Computed properties of Fe2CoPtB2 (Cm)

This crystal was derived from Fe2CoNiB2 (Cm; itself made from Co2B by substitution) by replacing Ni by Pt.

Method
We optimised the atoms and lattice with plane-wave PBEsol in VASP, keeping the symmetry. For comparison we relaxed it with the machine-learned potential SevenNet-0.

Computing times, on virtual CPUs of a shared server
Method | k-points | One run
PBEsol (VASP) | 12×12×11 | 3.1 min on 12 CPUs
SevenNet-0 | n/a | under 1 s on 1 CPU
One run is the wall time to compute the 6-atom cell from scratch, at fixed geometry with those k-points, plus any analysis of its bands, orbitals and charges, which differs between methods.

The density of states is a broadened average over interpolated bands, and can be 20% or more from the value at the Fermi level itself. Bulk Fe2CoPtB2 was computed with parallel spins. At its relaxed geometry under PBEsol, the lower of two antiparallel starts ends about 55 meV per magnetic atom higher, and no other order was tried.

Structure
The crystal is monoclinic (Cm). Its primitive cell in JSON:
{"lattice_angstrom": [[3.6161, -2.1948, -0.0131], [3.6161, 2.1948, -0.0131], [-3.629, 0.0, 3.6423]], "species": ["B", "B", "Fe", "Fe", "Co", "Pt"], "fractional": [[0.77, 0.2256, 0.9899], [0.2256, 0.77, 0.9899], [0.6621, 0.6621, 0.4967], [0.1847, 0.1847, 0.848], [0.3292, 0.3292, 0.5002], [0.8285, 0.8285, 0.1754]]}

Properties
Property | PBEsol | SevenNet-0
Formation energy (eV/atom) | −0.229 | −0.245
Spin moment per atom (μB) | 0.90 | n/a
Volume per atom (Å³) | 9.60 | 9.96
Bulk modulus (GPa) | n/a | 226
Density of states at E_F (states/eV per atom) | 0.87 | n/a

It has no band gap in PBEsol, and the states at the Fermi level are mainly Fe d and Co d.

Stability
At 0 K, SevenNet-0 finds no imaginary vibration in a supercell of 48 atoms.